Relaxed structures: InGaO3

The amount of Te in InGaO3 was varied, by putting it in place of one Ga atom in cells of 70, 40 and 20 atoms. In each cell the atoms and the lattice relaxed.

Te substituting for Ga in InGaO3 (P63/mmc), 7.14% Te, relaxed in r2SCAN (our DFT code):
{"group": "P-6", "cell": {"a": 8.859, "c": 12.104}, "sites": [["Ga", "1a", 0, 0, 0], ["Ga", "3j", 0.145, 0.4289, 0], ["Ga", "3j", 0.4272, 0.2851, 0], ["Ga", "3k", 0.1024, 0.6271, 0.5], ["Ga", "3k", 0.2302, 0.0422, 0.5], ["In", "2h", "1/3", "2/3", 0.251], ["In", "6l", 0.0467, 0.8097, 0.25], ["In", "6l", 0.4727, 0.0904, 0.2424], ["O", "1c", "1/3", "2/3", 0], ["O", "1d", "1/3", "2/3", 0.5], ["O", "2g", 0, 0, 0.1631], ["O", "2i", "2/3", "1/3", 0.3265], ["O", "3j", 0.0475, 0.8103, 0], ["O", "3j", 0.4753, 0.0938, 0], ["O", "3k", 0.0444, 0.8084, 0.5], ["O", "3k", 0.4615, 0.0757, 0.5], ["O", "6l", 0.094, 0.6192, 0.3373], ["O", "6l", 0.1464, 0.4293, 0.1622], ["O", "6l", 0.2396, 0.0478, 0.3371], ["O", "6l", 0.4275, 0.2852, 0.1616], ["Te", "1f", "2/3", "1/3", 0.5]]}

Te substituting for Ga in InGaO3 (P63/mmc), 7.14% Te, relaxed in PBEsol (our DFT code):
{"group": "P-6", "cell": {"a": 8.874, "c": 12.107}, "sites": [["Ga", "1c", "1/3", "2/3", 0], ["Ga", "3j", 0.0483, 0.8087, 0], ["Ga", "3j", 0.4783, 0.0956, 0], ["Ga", "3k", 0.1455, 0.4364, 0.5], ["Ga", "3k", 0.4357, 0.2937, 0.5], ["In", "2i", "2/3", "1/3", 0.2511], ["In", "6l", 0.0963, 0.6199, 0.2501], ["In", "6l", 0.2428, 0.049, 0.2423], ["O", "1e", "2/3", "1/3", 0], ["O", "1f", "2/3", "1/3", 0.5], ["O", "2g", 0, 0, 0.3262], ["O", "2h", "1/3", "2/3", 0.1635], ["O", "3j", 0.0961, 0.619, 0], ["O", "3j", 0.2395, 0.0482, 0], ["O", "3k", 0.0972, 0.622, 0.5], ["O", "3k", 0.2565, 0.0522, 0.5], ["O", "6l", 0.0481, 0.8088, 0.1619], ["O", "6l", 0.1414, 0.4268, 0.337], ["O", "6l", 0.4272, 0.2857, 0.3372], ["O", "6l", 0.4798, 0.096, 0.1625], ["Te", "1b", 0, 0, 0.5]]}

Te substituting for Ga in InGaO3 (P63/mmc), 7.14% Te, relaxed in optPBE-vdW (VASP):
{"group": "P-6", "cell": {"a": 8.996, "c": 12.304}, "sites": [["Ga", "1a", 0, 0, 0], ["Ga", "3j", 0.1449, 0.4289, 0], ["Ga", "3j", 0.4272, 0.2851, 0], ["Ga", "3k", 0.1024, 0.627, 0.5], ["Ga", "3k", 0.2303, 0.0424, 0.5], ["In", "2h", "1/3", "2/3", 0.251], ["In", "6l", 0.0468, 0.8097, 0.2501], ["In", "6l", 0.4729, 0.0906, 0.2426], ["O", "1c", "1/3", "2/3", 0], ["O", "1d", "1/3", "2/3", 0.5], ["O", "2g", 0, 0, 0.1635], ["O", "2i", "2/3", "1/3", 0.327], ["O", "3j", 0.0476, 0.8103, 0], ["O", "3j", 0.4754, 0.0938, 0], ["O", "3k", 0.0447, 0.8086, 0.5], ["O", "3k", 0.4629, 0.0775, 0.5], ["O", "6l", 0.0939, 0.6191, 0.3374], ["O", "6l", 0.1463, 0.4293, 0.1625], ["O", "6l", 0.2398, 0.048, 0.3372], ["O", "6l", 0.4275, 0.2852, 0.1619], ["Te", "1f", "2/3", "1/3", 0.5]]}

Te substituting for Ga in InGaO3 (P63/mmc), 7.14% Te, relaxed in r2SCAN+rVV10 (our DFT code):
{"group": "P-6", "cell": {"a": 8.837, "c": 12.07}, "sites": [["Ga", "1d", "1/3", "2/3", 0.5], ["Ga", "3j", 0.1453, 0.7089, 0], ["Ga", "3j", 0.4358, 0.1419, 0], ["Ga", "3k", 0.0483, 0.2395, 0.5], ["Ga", "3k", 0.4784, 0.3828, 0.5], ["In", "2i", "2/3", "1/3", 0.2489], ["In", "6l", 0.0963, 0.4763, 0.2501], ["In", "6l", 0.2429, 0.1939, 0.2576], ["O", "1e", "2/3", "1/3", 0], ["O", "1f", "2/3", "1/3", 0.5], ["O", "2g", 0, 0, 0.1736], ["O", "2h", "1/3", "2/3", 0.3369], ["O", "3j", 0.0974, 0.475, 0], ["O", "3j", 0.2581, 0.2055, 0], ["O", "3k", 0.0961, 0.477, 0.5], ["O", "3k", 0.2396, 0.1914, 0.5], ["O", "6l", 0.0481, 0.2392, 0.3384], ["O", "6l", 0.1415, 0.7145, 0.163], ["O", "6l", 0.4272, 0.1414, 0.1628], ["O", "6l", 0.4799, 0.3839, 0.3378], ["Te", "1a", 0, 0, 0]]}

Te substituting for Ga in InGaO3 (P63/mmc), 12.5% Te, spin-polarized, relaxed in r2SCAN (our DFT code):
{"group": "P-6m2", "cell": {"a": 6.732, "c": 12.132}, "sites": [["Ga", "1f", "2/3", "1/3", 0.5], ["Ga", "3j", 0.0043, 0.5021, 0], ["Ga", "3k", 0.1672, 0.3344, 0.5], ["In", "2h", "1/3", "2/3", 0.2519], ["In", "6n", 0.3374, 0.1687, 0.2561], ["O", "1c", "1/3", "2/3", 0], ["O", "1d", "1/3", "2/3", 0.5], ["O", "2g", 0, 0, 0.1749], ["O", "2i", "2/3", "1/3", 0.3395], ["O", "3j", 0.3677, 0.1839, 0], ["O", "3k", 0.3344, 0.1672, 0.5], ["O", "6n", 0.0023, 0.5012, 0.1658], ["O", "6n", 0.1669, 0.3337, 0.3392], ["Te", "1a", 0, 0, 0]]}

Te substituting for Ga in InGaO3 (P63/mmc), 12.5% Te, spin-polarized, relaxed in optPBE-vdW (VASP) (doubtful):
{"group": "P-6m2", "cell": {"a": 6.85, "c": 12.339}, "sites": [["Ga", "1f", "2/3", "1/3", 0.5], ["Ga", "3j", 0.0045, 0.5022, 0], ["Ga", "3k", 0.1675, 0.3349, 0.5], ["In", "2h", "1/3", "2/3", 0.2498], ["In", "6n", 0.3372, 0.1686, 0.2571], ["O", "1c", "1/3", "2/3", 0], ["O", "1d", "1/3", "2/3", 0.5], ["O", "2g", 0, 0, 0.1723], ["O", "2i", "2/3", "1/3", 0.3387], ["O", "3j", 0.3532, 0.1766, 0], ["O", "3k", 0.3334, 0.1667, 0.5], ["O", "6n", 0.1676, 0.3351, 0.3372], ["O", "6n", 0.5001, 0.0001, 0.1628], ["Te", "1a", 0, 0, 0]]}

Te substituting for Ga in InGaO3 (P63/mmc), 12.5% Te, spin-polarized, relaxed in r2SCAN+rVV10 (our DFT code):
{"group": "P-6m2", "cell": {"a": 6.72, "c": 12.093}, "sites": [["Ga", "1f", "2/3", "1/3", 0.5], ["Ga", "3j", 0.0042, 0.5021, 0], ["Ga", "3k", 0.1672, 0.3343, 0.5], ["In", "2h", "1/3", "2/3", 0.2517], ["In", "6n", 0.3374, 0.1687, 0.2562], ["O", "1c", "1/3", "2/3", 0], ["O", "1d", "1/3", "2/3", 0.5], ["O", "2g", 0, 0, 0.1749], ["O", "2i", "2/3", "1/3", 0.3396], ["O", "3j", 0.3665, 0.1832, 0], ["O", "3k", 0.3341, 0.1671, 0.5], ["O", "6n", 0.002, 0.501, 0.1658], ["O", "6n", 0.1669, 0.3339, 0.339], ["Te", "1a", 0, 0, 0]]}

Te substituting for Ga in InGaO3 (P63/mmc), 25% Te, relaxed in r2SCAN (our DFT code):
20
Lattice="3.4194 0.0588 -0.087 -1.6588 2.8731 0 -0.6037 -0.3485 24.3107" pbc="T T T"
O 0.541 2.233 0.752
Te -0.395 1.693 2.966
O 1.085 2.548 3.712
O -0.543 1.608 5.242
In 1.198 2.613 6.201
O 1.184 0.69 7.263
Ga 1.265 0.736 9.19
O 1.319 2.683 9.18
O 1.282 0.746 11.135
In 1.35 2.7 12.109
O -0.346 1.721 13.197
O 3.037 -0.156 15.089
Ga -0.33 1.731 15.126
O -0.249 1.778 17.069
In -0.266 -0.148 18.101
O 1.482 0.861 19.075
Ga 1.563 0.908 21.002
O -0.144 -0.077 21.082
O 1.581 0.919 22.95
In -0.105 -0.055 24.004

Te substituting for Ga in InGaO3 (P63/mmc), 25% Te, relaxed in PBEsol (our DFT code):
20
Lattice="3.4164 0.0539 -0.087 -1.6615 2.8779 0 -0.6012 -0.3471 24.3445" pbc="T T T"
O 0.538 2.235 0.769
Te -0.406 1.69 2.94
O 1.089 2.553 3.698
O -0.544 1.61 5.241
In 1.193 2.614 6.2
O 1.182 0.688 7.267
Ga 1.262 0.735 9.198
O 1.312 2.682 9.196
O 1.28 0.745 11.152
In 1.346 2.701 12.12
O -0.347 1.724 13.215
O 3.038 -0.159 15.12
Ga -0.33 1.734 15.147
O -0.25 1.78 17.099
In -0.265 -0.147 18.125
O 1.48 0.86 19.107
Ga 1.56 0.907 21.036
O -0.145 -0.078 21.132
O 1.58 0.918 22.997
In -0.102 -0.053 24.041

Te substituting for Ga in InGaO3 (P63/mmc), 25% Te, relaxed in LDA (VASP):
20
Lattice="3.3875 0.0524 -0.0891 -1.6484 2.8551 0 -0.6167 -0.356 24.1171" pbc="T T T"
O 0.553 2.229 0.768
Te -0.432 1.66 2.911
O 1.065 2.524 3.668
O -0.557 1.588 5.182
In 1.165 2.582 6.133
O 1.153 0.671 7.191
Ga 1.232 0.717 9.106
O 1.282 2.649 9.101
O 1.253 0.729 11.041
In 1.32 2.671 12.003
O -0.355 1.704 13.089
Ga -0.335 1.716 15.005
O -0.383 -0.215 15.063
O -0.255 1.762 16.938
In -0.27 -0.15 17.959
O 1.459 0.848 18.93
Ga 1.539 0.894 20.843
O -0.151 -0.081 20.936
O 1.561 0.907 22.784
In -0.106 -0.055 23.824

Te substituting for Ga in InGaO3 (P63/mmc), 25% Te, relaxed in optPBE-vdW (VASP):
20
Lattice="3.4692 0.0563 -0.0852 -1.6859 2.92 0 -0.5884 -0.3397 24.7347" pbc="T T T"
O 0.524 2.255 0.785
Te -0.389 1.728 3.002
O 1.122 2.6 3.75
O -0.533 1.645 5.329
In 1.233 2.665 6.309
O 1.221 0.711 7.386
Ga 1.302 0.758 9.349
O 1.352 2.734 9.341
O 1.317 0.767 11.331
In 1.382 2.751 12.32
O -0.339 1.757 13.429
O 3.095 -0.154 15.365
Ga -0.325 1.765 15.39
O -0.244 1.812 17.374
In -0.261 -0.144 18.413
O 1.513 0.88 19.417
Ga 1.594 0.927 21.371
O -0.138 -0.074 21.473
O 1.611 0.936 23.366
In -0.098 -0.051 24.419

Te substituting for Ga in InGaO3 (P63/mmc), 25% Te, relaxed in r2SCAN+rVV10 (our DFT code):
20
Lattice="3.4098 0.0592 -0.0892 -1.6536 2.8641 0 -0.6189 -0.3573 24.2392" pbc="T T T"
O 0.556 2.236 0.759
Te -0.409 1.679 2.947
O 1.071 2.533 3.697
O -0.555 1.595 5.217
In 1.181 2.597 6.174
O 1.165 0.679 7.234
O 1.302 2.667 9.146
Ga 1.248 0.726 9.157
O 1.265 0.736 11.097
In 1.335 2.686 12.068
O -0.354 1.711 13.157
O 3.019 -0.16 15.043
Ga -0.337 1.721 15.081
O -0.255 1.768 17.02
In -0.273 -0.152 18.05
O 1.469 0.854 19.022
Ga 1.551 0.902 20.943
O -0.15 -0.081 21.027
O 1.571 0.913 22.887
In -0.109 -0.057 23.94

Te substituting for Ga in InGaO3 (P63/mmc), 25% Te, relaxed in HSE06 (our DFT code):
20
Lattice="3.4169 0.059 -0.0854 -1.6573 2.8706 0 -0.5933 -0.3425 24.2477" pbc="T T T"
O 0.528 2.225 0.774
Te -0.391 1.694 2.982
O 1.09 2.549 3.691
O -0.534 1.611 5.204
In 1.208 2.617 6.17
O 1.194 0.695 7.218
O 1.327 2.686 9.132
Ga 1.274 0.742 9.153
O 1.291 0.751 11.097
In 1.355 2.702 12.076
O -0.342 1.722 13.153
O 3.039 -0.153 15.043
Ga -0.326 1.731 15.089
O -0.246 1.778 17.032
In -0.26 -0.144 18.066
O 1.487 0.865 19.032
O -0.14 -0.075 21.037
Ga 1.567 0.911 20.965
O 1.584 0.921 22.914
In -0.104 -0.054 23.968
